Relaxed structures: TaSn3SSe7

The amount of Bi in TaSn3SSe7 was varied, by putting it in place of one Se atom (site 7 of 7) in cells of 24 and 12 atoms. In each cell the atoms and the lattice relaxed.

TaSn3SSe7 (Pm), relaxed in HSE06+D3(BJ):
{"group": "Pm", "cell": {"a": 5.903, "b": 3.662, "c": 13.238, "beta": 90.54}, "sites": [["S", "1a", 0.2464, 0, 0.1674], ["Se", "1a", 0.2592, 0, 0.6678], ["Se", "1a", 0.725, 0, 0.8336], ["Se", "1a", 0.7633, 0, 0.3215], ["Se", "1b", 0.2598, 0.5, 0.9198], ["Se", "1b", 0.2652, 0.5, 0.4082], ["Se", "1b", 0.7255, 0.5, 0.5846], ["Se", "1b", 0.7455, 0.5, 0.0989], ["Sn", "1a", 0.9871, 0, 0.999], ["Sn", "1a", 0.9876, 0, 0.4999], ["Sn", "1b", 0.9953, 0.5, 0.751], ["Ta", "1b", 0.0399, 0.5, 0.2484]]}

Bi substituting for Se (site 7 of 7) in TaSn3SSe7 (Pm), 7.14% Bi, relaxed in r2SCAN+D3(BJ):
24
Lattice="-6.2328 -3.7213 0.0247 6.2328 -3.7213 -0.0247 -0.0646 -3.7213 13.5825" pbc="T T T"
Se -1.47 -5.582 1.521
Bi -1.8 -1.861 1.636
S 1.566 -3.76 2.344
S -4.666 -3.682 2.369
Ta 0.293 -5.582 3.348
Ta 0.559 -1.861 3.403
Se -1.281 -7.509 4.369
Se -1.281 -3.654 4.369
Se -4.628 -5.582 5.648
Se 1.539 -5.582 5.567
Sn -0.124 -7.432 6.805
Sn -0.124 -3.731 6.805
Se -1.704 -5.582 7.93
Se 4.507 -5.582 7.878
Se 1.452 -7.455 9.052
Se 1.452 -3.709 9.052
Sn -0.182 -9.303 10.111
Sn -0.12 -5.582 10.148
Se -1.751 -7.442 11.242
Se 4.482 -7.443 11.217
Se 1.495 -5.582 12.351
Se 1.36 -9.303 12.49
Sn -0.207 -7.384 13.458
Sn -0.207 -3.78 13.458

Bi substituting for Se (site 7 of 7) in TaSn3SSe7 (Pm), 7.14% Bi, relaxed in rVV10:
24
Lattice="-6.1782 -3.7979 0.0819 6.1782 -3.7979 -0.0819 -0.1871 -3.7979 13.9472" pbc="T T T"
Se -1.484 -5.697 1.582
Bi -1.841 -1.899 1.767
S 1.611 -3.844 2.406
S -4.567 -3.751 2.488
Ta 0.358 -5.697 3.427
Ta 0.655 -1.899 3.51
Se -1.277 -7.712 4.368
Se -1.277 -3.682 4.368
Se 1.501 -5.697 5.666
Se -4.525 -5.697 5.809
Sn -0.285 -7.595 7.009
Sn -0.285 -3.799 7.009
Se 4.227 -5.697 8.054
Se -1.888 -5.697 8.169
Se 1.359 -7.619 9.296
Se 1.359 -3.774 9.296
Sn -0.344 -9.495 10.385
Sn -0.236 -5.697 10.437
Se 4.26 -7.608 11.503
Se -1.918 -7.583 11.585
Se 1.446 -5.697 12.694
Se 1.315 -9.495 12.832
Sn -0.298 -7.544 13.827
Sn -0.298 -3.85 13.827

Bi substituting for Se (site 7 of 7) in TaSn3SSe7 (Pm), 7.14% Bi, relaxed in HSE06+D3(BJ):
24
Lattice="-5.9519 -3.6679 0.0318 5.9519 -3.6679 -0.0318 -0.0776 -3.6679 13.4481" pbc="T T T"
Se -1.506 -5.502 1.486
Bi -1.806 -1.834 1.583
S 1.512 -3.72 2.313
S -4.44 -3.616 2.345
Ta 0.193 -5.502 3.318
Ta 0.507 -1.834 3.368
Se -1.318 -7.409 4.362
Se -1.319 -3.595 4.362
Se 1.526 -5.502 5.513
Se -4.367 -5.502 5.601
Sn -0.105 -7.318 6.735
Sn -0.105 -3.686 6.735
Se 4.256 -5.502 7.79
Se -1.675 -5.502 7.861
Se 1.462 -7.352 8.953
Se 1.462 -3.651 8.953
Sn -0.169 -9.17 10.008
Sn -0.088 -5.502 10.051
Se -1.721 -7.326 11.124
Se 4.231 -7.345 11.093
Se 1.506 -5.502 12.243
Se 1.355 -9.17 12.373
Sn -0.2 -7.271 13.328
Sn -0.2 -3.732 13.328

Bi substituting for Se (site 7 of 7) in TaSn3SSe7 (Pm), 14.3% Bi, relaxed in r2SCAN+D3(BJ):
12
Lattice="0 -3.6952 0 -6.371 0 0.1157 0.2948 0 -13.7319" pbc="T T T"
Bi -1.534 -1.848 -12.062
S -4.508 0 -11.282
Ta -5.554 -1.848 -10.149
Se -0.972 0 -9.385
Se -4.57 -1.848 -7.928
Sn -0.01 0 -6.815
Se -1.615 -1.848 -5.717
Se -4.802 0 -4.46
Sn -0.046 -1.848 -3.496
Se -1.662 0 -2.386
Se -4.831 -1.848 -1.086
Sn -0.13 0 -0.18

Bi substituting for Se (site 7 of 7) in TaSn3SSe7 (Pm), 14.3% Bi, relaxed in rVV10:
12
Lattice="0 -3.7753 0 -6.2825 0 0.1942 0.4524 0 -14.1326" pbc="T T T"
Bi -1.444 -1.888 -12.428
S -4.247 0 -11.527
Ta -5.269 -1.888 -10.363
Se -0.84 0 -9.812
Se -4.299 -1.888 -8.163
Sn -0.053 0 -6.987
Se -1.683 -1.888 -5.824
Se -4.658 0 -4.512
Sn -0.033 -1.888 -3.593
Se -1.674 0 -2.398
Se -4.643 -1.888 -0.979
Sn -0.082 0 -0.174

Bi substituting for Se (site 7 of 7) in TaSn3SSe7 (Pm), 14.3% Bi, relaxed in HSE06+D3(BJ):
12
Lattice="0 -3.6338 0 -6.0899 0 0.1203 0.2942 0 -13.59" pbc="T T T"
Bi -1.546 -1.817 -11.979
S -4.289 0 -11.19
Ta -5.341 -1.817 -10.032
Se -1.011 0 -9.248
Se -4.307 -1.817 -7.838
Sn 0 0 -6.746
Se -1.583 -1.817 -5.636
Se -4.501 0 -4.425
Sn -0.005 -1.817 -3.45
Se -1.62 0 -2.363
Se -4.522 -1.817 -1.068
Sn -0.106 0 -0.168
